Relaxed structures: C6HBr2N3O6

Hydrostatic pressure was applied to C6HBr2N3O6. The atoms and the lattice relaxed at each pressure.

C6HBr2N3O6 (C2), relaxed in r2SCAN+D3(BJ) (our DFT code):
{"group": "C2", "cell": {"a": 10.063, "b": 8.07, "c": 6.275, "beta": 99.97}, "sites": [["Br", "4c", 0.1694, 0.9975, 0.1913], ["C", "2b", 0, 0.0437, 0.5], ["C", "2b", 0, 0.3828, 0.5], ["C", "4c", 0.0679, 0.2975, 0.3609], ["C", "4c", 0.0707, 0.124, 0.3583], ["H", "2b", 0, 0.5168, 0.5], ["N", "2b", 0, 0.8602, 0.5], ["N", "4c", 0.1337, 0.3996, 0.2163], ["O", "4c", 0.0852, 0.7918, 0.632], ["O", "4c", 0.1475, 0.3396, 0.0423], ["O", "4c", 0.1681, 0.5393, 0.2766]]}

C6HBr2N3O6 (C2), relaxed in rVV10 (our DFT code):
{"group": "C2", "cell": {"a": 10.077, "b": 8.052, "c": 6.23, "beta": 100.48}, "sites": [["Br", "4c", 0.1715, 0.9956, 0.1882], ["C", "2b", 0, 0.0426, 0.5], ["C", "2b", 0, 0.3847, 0.5], ["C", "4c", 0.0681, 0.2986, 0.3598], ["C", "4c", 0.071, 0.1235, 0.3574], ["H", "2b", 0, 0.5198, 0.5], ["N", "2b", 0, 0.8572, 0.5], ["N", "4c", 0.1346, 0.4011, 0.214], ["O", "4c", 0.0849, 0.7873, 0.6389], ["O", "4c", 0.1491, 0.3391, 0.0365], ["O", "4c", 0.1701, 0.5436, 0.2747]]}

C6HBr2N3O6 (C2), relaxed in PBEsol+D3 (GPAW):
{"group": "C2", "cell": {"a": 9.977, "b": 8.016, "c": 6.147, "beta": 100.59}, "sites": [["Br", "4c", 0.1726, 0.996, 0.1883], ["C", "2b", 0, 0.0423, 0.5], ["C", "2b", 0, 0.3848, 0.5], ["C", "4c", 0.0688, 0.2987, 0.3589], ["C", "4c", 0.0718, 0.1234, 0.3567], ["H", "2b", 0, 0.5215, 0.5], ["N", "2b", 0, 0.8581, 0.5], ["N", "4c", 0.1354, 0.4005, 0.2129], ["O", "4c", 0.0851, 0.7892, 0.6392], ["O", "4c", 0.1501, 0.3379, 0.0358], ["O", "4c", 0.1702, 0.542, 0.2738]]}

C6HBr2N3O6 (C2), relaxed in r2SCAN+rVV10 (our DFT code):
{"group": "C2", "cell": {"a": 9.987, "b": 8.034, "c": 6.224, "beta": 100.58}, "sites": [["Br", "4c", 0.1702, 0.9964, 0.191], ["C", "2b", 0, 0.0432, 0.5], ["C", "2b", 0, 0.3838, 0.5], ["C", "4c", 0.0681, 0.298, 0.3604], ["C", "4c", 0.071, 0.1237, 0.3578], ["H", "2b", 0, 0.5185, 0.5], ["N", "2b", 0, 0.859, 0.5], ["N", "4c", 0.1336, 0.4002, 0.2146], ["O", "4c", 0.0865, 0.7903, 0.6339], ["O", "4c", 0.1478, 0.3389, 0.0399], ["O", "4c", 0.1676, 0.5413, 0.2741]]}

C6HBr2N3O6 (C2), relaxed in HSE06+D3(BJ) (our DFT code):
{"group": "C2", "cell": {"a": 10.187, "b": 8.077, "c": 6.343, "beta": 98.82}, "sites": [["Br", "4c", 0.1681, 0.9986, 0.1924], ["C", "2b", 0, 0.044, 0.5], ["C", "2b", 0, 0.3818, 0.5], ["C", "4c", 0.0677, 0.2969, 0.3619], ["C", "4c", 0.0707, 0.1241, 0.3594], ["H", "2b", 0, 0.5156, 0.5], ["N", "2b", 0, 0.8616, 0.5], ["N", "4c", 0.1339, 0.3989, 0.2193], ["O", "4c", 0.082, 0.7939, 0.6288], ["O", "4c", 0.148, 0.3407, 0.0481], ["O", "4c", 0.168, 0.5364, 0.2798]]}

C6HBr2N3O6 (C2), at 1.5 GPa, relaxed in r2SCAN+D3(BJ) (our DFT code):
{"group": "C2", "cell": {"a": 9.896, "b": 7.88, "c": 6.05, "beta": 102.27}, "sites": [["Br", "4c", 0.1708, 0.9921, 0.1893], ["C", "2b", 0, 0.0407, 0.5], ["C", "2b", 0, 0.3871, 0.5], ["C", "4c", 0.0685, 0.2999, 0.3593], ["C", "4c", 0.0713, 0.1224, 0.3564], ["H", "2b", 0, 0.524, 0.5], ["N", "2b", 0, 0.8536, 0.5], ["N", "4c", 0.1332, 0.4032, 0.2106], ["O", "4c", 0.0865, 0.7836, 0.6441], ["O", "4c", 0.1483, 0.3384, 0.0334], ["O", "4c", 0.1655, 0.5487, 0.2686]]}

C6HBr2N3O6 (C2), at 1.5 GPa, relaxed in rVV10 (our DFT code):
{"group": "C2", "cell": {"a": 9.935, "b": 7.883, "c": 6.037, "beta": 102.6}, "sites": [["Br", "4c", 0.1725, 0.9908, 0.1869], ["C", "2b", 0, 0.04, 0.5], ["C", "2b", 0, 0.3884, 0.5], ["C", "4c", 0.0687, 0.3006, 0.3587], ["C", "4c", 0.0716, 0.1221, 0.3561], ["H", "2b", 0, 0.5261, 0.5], ["N", "2b", 0, 0.8516, 0.5], ["N", "4c", 0.1342, 0.4043, 0.2097], ["O", "4c", 0.0849, 0.7802, 0.6514], ["O", "4c", 0.1497, 0.3379, 0.0296], ["O", "4c", 0.1679, 0.5519, 0.2682]]}

C6HBr2N3O6 (C2), at 1.5 GPa, relaxed in r2SCAN+rVV10 (our DFT code):
{"group": "C2", "cell": {"a": 9.855, "b": 7.859, "c": 6.014, "beta": 102.67}, "sites": [["Br", "4c", 0.1712, 0.9913, 0.189], ["C", "2b", 0, 0.0405, 0.5], ["C", "2b", 0, 0.3877, 0.5], ["C", "4c", 0.0688, 0.3002, 0.359], ["C", "4c", 0.0716, 0.1222, 0.3562], ["H", "2b", 0, 0.5252, 0.5], ["N", "2b", 0, 0.853, 0.5], ["N", "4c", 0.1331, 0.4036, 0.2094], ["O", "4c", 0.0874, 0.7827, 0.6454], ["O", "4c", 0.1484, 0.3378, 0.0318], ["O", "4c", 0.165, 0.55, 0.2667]]}

C6HBr2N3O6 (C2), at 1.5 GPa, relaxed in HSE06+D3(BJ) (our DFT code):
{"group": "C2", "cell": {"a": 9.971, "b": 7.875, "c": 6.078, "beta": 101.63}, "sites": [["Br", "4c", 0.1694, 0.9928, 0.1894], ["C", "2b", 0, 0.0408, 0.5], ["C", "2b", 0, 0.3863, 0.5], ["C", "4c", 0.0683, 0.2994, 0.3598], ["C", "4c", 0.0712, 0.1224, 0.3571], ["H", "2b", 0, 0.5233, 0.5], ["N", "2b", 0, 0.8545, 0.5], ["N", "4c", 0.1333, 0.4029, 0.2127], ["O", "4c", 0.084, 0.785, 0.6418], ["O", "4c", 0.1488, 0.3396, 0.0377], ["O", "4c", 0.1653, 0.5464, 0.2713]]}

C6HBr2N3O6 (C2), at 3 GPa, relaxed in r2SCAN+D3(BJ) (our DFT code):
{"group": "C2", "cell": {"a": 9.808, "b": 7.768, "c": 5.909, "beta": 103.67}, "sites": [["Br", "4c", 0.1716, 0.9888, 0.1882], ["C", "2b", 0, 0.039, 0.5], ["C", "2b", 0, 0.3896, 0.5], ["C", "4c", 0.0693, 0.3013, 0.3588], ["C", "4c", 0.072, 0.1214, 0.3556], ["H", "2b", 0, 0.5283, 0.5], ["N", "2b", 0, 0.8499, 0.5], ["N", "4c", 0.1331, 0.4054, 0.2075], ["O", "4c", 0.0866, 0.7789, 0.6529], ["O", "4c", 0.149, 0.3374, 0.0284], ["O", "4c", 0.1638, 0.5544, 0.2632]]}

C6HBr2N3O6 (C2), at 3 GPa, relaxed in rVV10 (our DFT code):
{"group": "C2", "cell": {"a": 9.888, "b": 7.78, "c": 5.883, "beta": 104.08}, "sites": [["Br", "4c", 0.1729, 0.9878, 0.186], ["C", "2b", 0, 0.0384, 0.5], ["C", "2b", 0, 0.3907, 0.5], ["C", "4c", 0.0694, 0.3019, 0.3584], ["C", "4c", 0.0721, 0.1212, 0.3554], ["H", "2b", 0, 0.53, 0.5], ["N", "2b", 0, 0.8482, 0.5], ["N", "4c", 0.1339, 0.4063, 0.2069], ["O", "4c", 0.0848, 0.7759, 0.6608], ["O", "4c", 0.1507, 0.3367, 0.0249], ["O", "4c", 0.1654, 0.5575, 0.2631]]}

C6HBr2N3O6 (C2), at 3 GPa, relaxed in r2SCAN+rVV10 (our DFT code):
{"group": "C2", "cell": {"a": 9.782, "b": 7.754, "c": 5.875, "beta": 103.99}, "sites": [["Br", "4c", 0.172, 0.9883, 0.188], ["C", "2b", 0, 0.0389, 0.5], ["C", "2b", 0, 0.3901, 0.5], ["C", "4c", 0.0696, 0.3015, 0.3588], ["C", "4c", 0.0722, 0.1214, 0.3555], ["H", "2b", 0, 0.5292, 0.5], ["N", "2b", 0, 0.8495, 0.5], ["N", "4c", 0.1331, 0.4056, 0.2065], ["O", "4c", 0.0874, 0.7784, 0.6542], ["O", "4c", 0.1491, 0.3367, 0.0268], ["O", "4c", 0.1634, 0.5553, 0.2615]]}

C6HBr2N3O6 (C2), at 3 GPa, relaxed in HSE06+D3(BJ) (our DFT code):
{"group": "C2", "cell": {"a": 9.862, "b": 7.757, "c": 5.927, "beta": 103.17}, "sites": [["Br", "4c", 0.1703, 0.9893, 0.1882], ["C", "2b", 0, 0.0391, 0.5], ["C", "2b", 0, 0.389, 0.5], ["C", "4c", 0.069, 0.3009, 0.3591], ["C", "4c", 0.0719, 0.1214, 0.3561], ["H", "2b", 0, 0.5279, 0.5], ["N", "2b", 0, 0.8506, 0.5], ["N", "4c", 0.1334, 0.4052, 0.2093], ["O", "4c", 0.0847, 0.78, 0.6505], ["O", "4c", 0.1496, 0.3387, 0.0321], ["O", "4c", 0.164, 0.5523, 0.2661]]}

C6HBr2N3O6 (C2), at 4.5 GPa, relaxed in r2SCAN+D3(BJ) (our DFT code):
{"group": "C2", "cell": {"a": 9.757, "b": 7.685, "c": 5.797, "beta": 104.73}, "sites": [["Br", "4c", 0.1721, 0.9865, 0.1875], ["C", "2b", 0, 0.0378, 0.5], ["C", "2b", 0, 0.3915, 0.5], ["C", "4c", 0.0702, 0.3024, 0.359], ["C", "4c", 0.0726, 0.1208, 0.3554], ["H", "2b", 0, 0.5314, 0.5], ["N", "2b", 0, 0.8472, 0.5], ["N", "4c", 0.1332, 0.4069, 0.2053], ["O", "4c", 0.0865, 0.7755, 0.66], ["O", "4c", 0.1496, 0.3364, 0.0247], ["O", "4c", 0.1624, 0.5586, 0.259]]}

C6HBr2N3O6 (C2), at 4.5 GPa, relaxed in rVV10 (our DFT code):
{"group": "C2", "cell": {"a": 9.816, "b": 7.703, "c": 5.792, "beta": 105.07}, "sites": [["Br", "4c", 0.1735, 0.9857, 0.1856], ["C", "2b", 0, 0.0374, 0.5], ["C", "2b", 0, 0.3924, 0.5], ["C", "4c", 0.0702, 0.3029, 0.3586], ["C", "4c", 0.0728, 0.1206, 0.3553], ["H", "2b", 0, 0.5328, 0.5], ["N", "2b", 0, 0.8458, 0.5], ["N", "4c", 0.1341, 0.4077, 0.2052], ["O", "4c", 0.0843, 0.7727, 0.6678], ["O", "4c", 0.1515, 0.3356, 0.0222], ["O", "4c", 0.1642, 0.5615, 0.2591]]}

C6HBr2N3O6 (C2), at 4.5 GPa, relaxed in PBEsol+D3 (GPAW):
{"group": "C2", "cell": {"a": 9.69, "b": 7.65, "c": 5.722, "beta": 105.34}, "sites": [["Br", "4c", 0.1742, 0.9856, 0.1846], ["C", "2b", 0, 0.0365, 0.5], ["C", "2b", 0, 0.3931, 0.5], ["C", "4c", 0.0707, 0.3033, 0.3576], ["C", "4c", 0.0731, 0.1203, 0.3539], ["H", "2b", 0, 0.5356, 0.5], ["N", "2b", 0, 0.8456, 0.5], ["N", "4c", 0.135, 0.4077, 0.2043], ["O", "4c", 0.084, 0.7732, 0.6695], ["O", "4c", 0.1515, 0.3352, 0.0211], ["O", "4c", 0.1658, 0.5603, 0.2598]]}

C6HBr2N3O6 (C2), at 4.5 GPa, relaxed in r2SCAN+rVV10 (our DFT code):
{"group": "C2", "cell": {"a": 9.731, "b": 7.674, "c": 5.77, "beta": 104.96}, "sites": [["Br", "4c", 0.1726, 0.9861, 0.1874], ["C", "2b", 0, 0.0378, 0.5], ["C", "2b", 0, 0.3919, 0.5], ["C", "4c", 0.0705, 0.3026, 0.359], ["C", "4c", 0.0729, 0.1207, 0.3552], ["H", "2b", 0, 0.5322, 0.5], ["N", "2b", 0, 0.8469, 0.5], ["N", "4c", 0.1333, 0.407, 0.2045], ["O", "4c", 0.0869, 0.7751, 0.6615], ["O", "4c", 0.1498, 0.3358, 0.0234], ["O", "4c", 0.1622, 0.5594, 0.2574]]}

C6HBr2N3O6 (C2), at 4.5 GPa, relaxed in HSE06+D3(BJ) (our DFT code):
{"group": "C2", "cell": {"a": 9.791, "b": 7.672, "c": 5.815, "beta": 104.3}, "sites": [["Br", "4c", 0.171, 0.9868, 0.1874], ["C", "2b", 0, 0.0378, 0.5], ["C", "2b", 0, 0.3909, 0.5], ["C", "4c", 0.0699, 0.302, 0.3591], ["C", "4c", 0.0725, 0.1207, 0.3557], ["H", "2b", 0, 0.5311, 0.5], ["N", "2b", 0, 0.8478, 0.5], ["N", "4c", 0.1335, 0.4068, 0.207], ["O", "4c", 0.0849, 0.7765, 0.6575], ["O", "4c", 0.1501, 0.3378, 0.0283], ["O", "4c", 0.1629, 0.5566, 0.262]]}
